Relaxed structures: Sr2HfZrO6

Biaxial strain was applied to Sr2HfZrO6 in the (001) plane. Positive strain is tensile. The atoms and the rest of the lattice relaxed, so that the only stress is the imposed one.

Sr2HfZrO6 (P4/mcc), -0.75% biaxial strain in the (001) plane, relaxed in PBE (Quantum ESPRESSO):
{"group": "P4/mcc", "cell": {"a": 5.756, "c": 8.405}, "sites": [["Hf", "2d", 0.5, 0.5, 0], ["O", "2a", 0, 0, 0.25], ["O", "2c", 0.5, 0.5, 0.25], ["O", "8m", 0.1922, 0.3094, 0], ["Sr", "4f", 0, 0.5, 0.25], ["Zr", "2b", 0, 0, 0]]}

Sr2HfZrO6 (P4/mcc), +0.75% biaxial strain in the (001) plane, relaxed in PBE (Quantum ESPRESSO):
{"group": "P4/mcc", "cell": {"a": 5.843, "c": 8.341}, "sites": [["Hf", "2d", 0.5, 0.5, 0], ["O", "2a", 0, 0, 0.25], ["O", "2c", 0.5, 0.5, 0.25], ["O", "8m", 0.1971, 0.3046, 0], ["Sr", "4f", 0, 0.5, 0.25], ["Zr", "2b", 0, 0, 0]]}

Sr2HfZrO6 (P4/mcc), +1.5% biaxial strain in the (001) plane, relaxed in PBE (Quantum ESPRESSO):
{"group": "P4/mcc", "cell": {"a": 5.886, "c": 8.311}, "sites": [["Hf", "2d", 0.5, 0.5, 0], ["O", "2a", 0, 0, 0.25], ["O", "2c", 0.5, 0.5, 0.25], ["O", "8m", 0.1993, 0.3025, 0], ["Sr", "4f", 0, 0.5, 0.25], ["Zr", "2b", 0, 0, 0]]}

Sr2HfZrO6 (P4/mcc), +1.5% biaxial strain in the (001) plane, other dimensions held, relaxed in PBE (Quantum ESPRESSO):
{"group": "P4/mcc", "cell": {"a": 5.886, "c": 8.372}, "sites": [["Hf", "2d", 0.5, 0.5, 0], ["O", "2a", 0, 0, 0.25], ["O", "2c", 0.5, 0.5, 0.25], ["O", "8m", 0.1992, 0.3025, 0], ["Sr", "4f", 0, 0.5, 0.25], ["Zr", "2b", 0, 0, 0]]}
